Relaxed structures: MoAl3

A uniaxial stress strained MoAl3 along [110]. Positive strain is tensile. The atoms and the rest of the lattice relaxed, so that the only stress is the imposed one.

MoAl3 (I4/mmm), -0.8% uniaxial strain along [110], relaxed in PBEsol (Quantum ESPRESSO):
{"group": "Fmmm", "cell": {"a": 5.297, "b": 5.34, "c": 8.339}, "sites": [["Al", "4b", 0, 0, 0.5], ["Al", "8f", 0.25, 0.25, 0.25], ["Mo", "4a", 0, 0, 0]]}

MoAl3 (I4/mmm), -0.8% uniaxial strain along [110], relaxed in PBE (VASP):
{"group": "Fmmm", "cell": {"a": 5.339, "b": 5.383, "c": 8.405}, "sites": [["Al", "4b", 0, 0, 0.5], ["Al", "8f", 0.25, 0.25, 0.25], ["Mo", "4a", 0, 0, 0]]}

MoAl3 (I4/mmm), -0.8% uniaxial strain along [110], relaxed in r2SCAN (VASP):
{"group": "Fmmm", "cell": {"a": 5.298, "b": 5.341, "c": 8.362}, "sites": [["Al", "4b", 0, 0, 0.5], ["Al", "8f", 0.25, 0.25, 0.25], ["Mo", "4a", 0, 0, 0]]}

MoAl3 (I4/mmm), +0.8% uniaxial strain along [110], relaxed in PBEsol (Quantum ESPRESSO):
{"group": "Fmmm", "cell": {"a": 5.339, "b": 5.382, "c": 8.295}, "sites": [["Al", "4b", 0, 0, 0.5], ["Al", "8f", 0.25, 0.25, 0.25], ["Mo", "4a", 0, 0, 0]]}

MoAl3 (I4/mmm), +0.8% uniaxial strain along [110], relaxed in PBE (VASP):
{"group": "Fmmm", "cell": {"a": 5.381, "b": 5.425, "c": 8.362}, "sites": [["Al", "4b", 0, 0, 0.5], ["Al", "8f", 0.25, 0.25, 0.25], ["Mo", "4a", 0, 0, 0]]}

MoAl3 (I4/mmm), +0.8% uniaxial strain along [110], relaxed in r2SCAN (VASP):
{"group": "Fmmm", "cell": {"a": 5.341, "b": 5.384, "c": 8.318}, "sites": [["Al", "4b", 0, 0, 0.5], ["Al", "8f", 0.25, 0.25, 0.25], ["Mo", "4a", 0, 0, 0]]}

MoAl3 (I4/mmm), +1.6% uniaxial strain along [110], relaxed in PBEsol (Quantum ESPRESSO):
{"group": "Fmmm", "cell": {"a": 5.339, "b": 5.425, "c": 8.273}, "sites": [["Al", "4b", 0, 0, 0.5], ["Al", "8f", 0.25, 0.25, 0.25], ["Mo", "4a", 0, 0, 0]]}

MoAl3 (I4/mmm), +1.6% uniaxial strain along [110], relaxed in PBE (VASP):
{"group": "Fmmm", "cell": {"a": 5.381, "b": 5.468, "c": 8.339}, "sites": [["Al", "4b", 0, 0, 0.5], ["Al", "8f", 0.25, 0.25, 0.25], ["Mo", "4a", 0, 0, 0]]}

MoAl3 (I4/mmm), +1.6% uniaxial strain along [110], relaxed in r2SCAN (VASP):
{"group": "Fmmm", "cell": {"a": 5.342, "b": 5.426, "c": 8.295}, "sites": [["Al", "4b", 0, 0, 0.5], ["Al", "8f", 0.25, 0.25, 0.25], ["Mo", "4a", 0, 0, 0]]}

MoAl3 (I4/mmm), +1.6% uniaxial strain along [110], other dimensions held, relaxed in PBEsol (Quantum ESPRESSO):
{"group": "Fmmm", "cell": {"a": 5.339, "b": 5.425, "c": 8.317}, "sites": [["Al", "4b", 0, 0, 0.5], ["Al", "8f", 0.25, 0.25, 0.25], ["Mo", "4a", 0, 0, 0]]}

MoAl3 (I4/mmm), +1.6% uniaxial strain along [110], other dimensions held, relaxed in PBE (VASP):
{"group": "Fmmm", "cell": {"a": 5.382, "b": 5.468, "c": 8.384}, "sites": [["Al", "4b", 0, 0, 0.5], ["Al", "8f", 0.25, 0.25, 0.25], ["Mo", "4a", 0, 0, 0]]}

MoAl3 (I4/mmm), +1.6% uniaxial strain along [110], other dimensions held, relaxed in r2SCAN (VASP):
{"group": "Fmmm", "cell": {"a": 5.341, "b": 5.426, "c": 8.341}, "sites": [["Al", "4b", 0, 0, 0.5], ["Al", "8f", 0.25, 0.25, 0.25], ["Mo", "4a", 0, 0, 0]]}
